Relaxed structures: HfMoN2

In HfMoN2, every Hf atom was replaced by Ti, Zr or Nb. Each began in the structure of HfMoN2, and the atoms and the lattice relaxed within its symmetry.

NbMoN2 (P-6m2), relaxed in PBEsol (Quantum ESPRESSO):
{"group": "P-6m2", "cell": {"a": 2.93, "c": 5.443}, "sites": [["Mo", "1a", 0, 0, 0], ["N", "2i", "2/3", "1/3", 0.245], ["Nb", "1d", "1/3", "2/3", 0.5]]}

NbMoN2 (P-6m2), held on the lattice of HfMoN2, relaxed in PBEsol (Quantum ESPRESSO):
{"group": "P-6m2", "cell": {"a": 2.975, "c": 5.503}, "sites": [["Mo", "1a", 0, 0, 0], ["N", "2i", "2/3", "1/3", 0.2452], ["Nb", "1d", "1/3", "2/3", 0.5]]}
